Hexagonal Ti4SiC2Sb from first principles

The starting structure is a calculated one from the Open Quantum Materials Database.

How was it computed?
We optimised the atoms and lattice with plane-wave r2SCAN in our DFT code, keeping the symmetry. We then ran the hybrid HSE06 (our DFT code) on the result. For comparison we relaxed it with PBEsol (our DFT code) and the machine-learned potential SevenNet-0.

Computing times, on virtual CPUs of a shared AMD EPYC server
Method | k-points | One run
r2SCAN (our DFT code) | 15×15×3 | 57 s on 1 CPU
r2SCAN (VASP) | 15×15×3 | not given
PBEsol (our DFT code) | 15×15×3 | 33 s on 1 CPU
r2SCAN+SOC (our DFT code) | 15×15×3 | 2.3 min on 1 CPU
HSE06 (our DFT code) | 14×14×3 | 47 s on 8 CPUs
HSE12 (our DFT code) | 14×14×3 | 52 s on 8 CPUs
SevenNet-0 | n/a | under 1 s on 1 CPU
One run is the wall time to compute the 8-atom cell from scratch, at fixed geometry with those k-points, plus any analysis of its bands, orbitals and charges, which differs between methods.

The formation energy's elemental references include diamond-cubic C. HSE06 tends to make a metal's bands too wide and its moments too large, so a GGA is often nearer to measurement. The density of states is a broadened average over interpolated bands, and can be 20% or more from the value at the Fermi level itself.

Where are the atoms?
The crystal is hexagonal (P-6m2). Its primitive cell in extended XYZ format, in Å:
8
Lattice="3.142 0 0 -1.571 2.721 0 0 0 12.9911" pbc="T T T"
C 1.571 0.907 3.142
C 1.571 0.907 9.849
Si 0 0 0
Ti 0 0 4.256
Ti 0 0 8.735
Ti 0 1.814 1.984
Ti 0 1.814 11.007
Sb 0 1.814 6.496

What does the calculation predict?
Property | r2SCAN | HSE06 | PBEsol | SevenNet-0
Formation energy (eV/atom) | −0.826 | n/a | −0.817 | −0.802
Volume per atom (Å³) | 13.88 | n/a | 13.55 | 14.12
Bulk modulus (GPa) | n/a | n/a | 162 | 143
Density of states at E_F (states/eV per atom) | 0.49 | 0.41 | 0.49 | n/a
Shear modulus (GPa) | n/a | n/a | 103 | 57
Debye temperature from elasticity (K) | n/a | n/a | 594 | 450
Highest phonon at Γ (cm⁻¹) | n/a | n/a | 628 | 520

It has no band gap in r2SCAN, and the states at the Fermi level are mainly Ti d. It has none in HSE06 or HSE12 either.

What is known of its stability?
At 0 K, PBEsol finds no imaginary vibration at the zone centre, though SevenNet-0 finds it unstable, with imaginary vibration in a supercell of 32 atoms (down to 187i cm⁻¹).